Relaxed structures: Ag3Sb

The crystal structure of Ag3Sb was changed from Pmmn to P-6m2 or Pmm2. The composition was held, and the atoms and the lattice relaxed within each structure's symmetry.

Ag3Sb (P-6m2), relaxed in PBEsol (VASP):
{"group": "P-6m2", "cell": {"a": 3.068, "c": 9.424}, "sites": [["Ag", "1b", 0, 0, 0.5], ["Ag", "2h", "1/3", "2/3", 0.2655], ["Sb", "1a", 0, 0, 0]]}
